Relaxed structures: Ga6P4SbAs

Biaxial strain was applied to Ga6P4SbAs in the (001) plane. Positive strain is tensile. Indices refer to the conventional cell of the ordered crystal (Pm). The atoms and the rest of the lattice relaxed, so that the only stress is the imposed one.

Ga6P4SbAs (Pm), -1.2% biaxial strain in the (001) plane, relaxed in PBEsol (VASP):
{"group": "Pm", "cell": {"a": 6.759, "b": 3.901, "c": 9.722, "beta": 90.04}, "sites": [["As", "1b", 0.4936, 0.5, 0.2391], ["Ga", "1a", 0.0045, 0, 0.0068], ["Ga", "1a", 0.3124, 0, 0.6701], ["Ga", "1a", 0.6744, 0, 0.3167], ["Ga", "1b", 0.1588, 0.5, 0.3385], ["Ga", "1b", 0.4965, 0.5, 0.9874], ["Ga", "1b", 0.8549, 0.5, 0.6858], ["P", "1a", 0.0061, 0, 0.2498], ["P", "1a", 0.3275, 0, 0.9118], ["P", "1b", 0.1645, 0.5, 0.5839], ["P", "1b", 0.8389, 0.5, 0.9269], ["Sb", "1a", 0.6679, 0, 0.5829]]}

Ga6P4SbAs (Pm), -2.4% biaxial strain in the (001) plane, relaxed in PBEsol (VASP):
{"group": "Pm", "cell": {"a": 6.677, "b": 3.854, "c": 9.778, "beta": 90.04}, "sites": [["As", "1b", 0.4927, 0.5, 0.2381], ["Ga", "1a", 0.005, 0, 0.0078], ["Ga", "1a", 0.3126, 0, 0.6707], ["Ga", "1a", 0.6744, 0, 0.317], ["Ga", "1b", 0.1587, 0.5, 0.3398], ["Ga", "1b", 0.4963, 0.5, 0.9881], ["Ga", "1b", 0.8546, 0.5, 0.6875], ["P", "1a", 0.0068, 0, 0.2491], ["P", "1a", 0.3275, 0, 0.9107], ["P", "1b", 0.1641, 0.5, 0.5833], ["P", "1b", 0.839, 0.5, 0.9266], ["Sb", "1a", 0.6683, 0, 0.5813]]}

Ga6P4SbAs (Pm), -3.6% biaxial strain in the (001) plane, relaxed in PBEsol (VASP):
{"group": "Pm", "cell": {"a": 6.595, "b": 3.806, "c": 9.837, "beta": 90.04}, "sites": [["As", "1b", 0.4918, 0.5, 0.2369], ["Ga", "1a", 0.0056, 0, 0.0089], ["Ga", "1a", 0.3129, 0, 0.6713], ["Ga", "1a", 0.6744, 0, 0.3172], ["Ga", "1b", 0.1586, 0.5, 0.3412], ["Ga", "1b", 0.496, 0.5, 0.9887], ["Ga", "1b", 0.8541, 0.5, 0.6892], ["P", "1a", 0.0076, 0, 0.2483], ["P", "1a", 0.3274, 0, 0.9095], ["P", "1b", 0.1636, 0.5, 0.5828], ["P", "1b", 0.8391, 0.5, 0.9264], ["Sb", "1a", 0.6688, 0, 0.5796]]}

Ga6P4SbAs (Pm), -3.6% biaxial strain in the (001) plane, other dimensions held, relaxed in PBEsol (VASP):
{"group": "Pm", "cell": {"a": 6.595, "b": 3.806, "c": 9.667, "beta": 90.04}, "sites": [["As", "1b", 0.4916, 0.5, 0.2376], ["Ga", "1a", 0.0057, 0, 0.0083], ["Ga", "1a", 0.3126, 0, 0.6704], ["Ga", "1a", 0.6744, 0, 0.3162], ["Ga", "1b", 0.1584, 0.5, 0.3406], ["Ga", "1b", 0.496, 0.5, 0.9877], ["Ga", "1b", 0.8546, 0.5, 0.6887], ["P", "1a", 0.0076, 0, 0.2491], ["P", "1a", 0.3276, 0, 0.9101], ["P", "1b", 0.1639, 0.5, 0.5831], ["P", "1b", 0.8391, 0.5, 0.9276], ["Sb", "1a", 0.6686, 0, 0.5804]]}
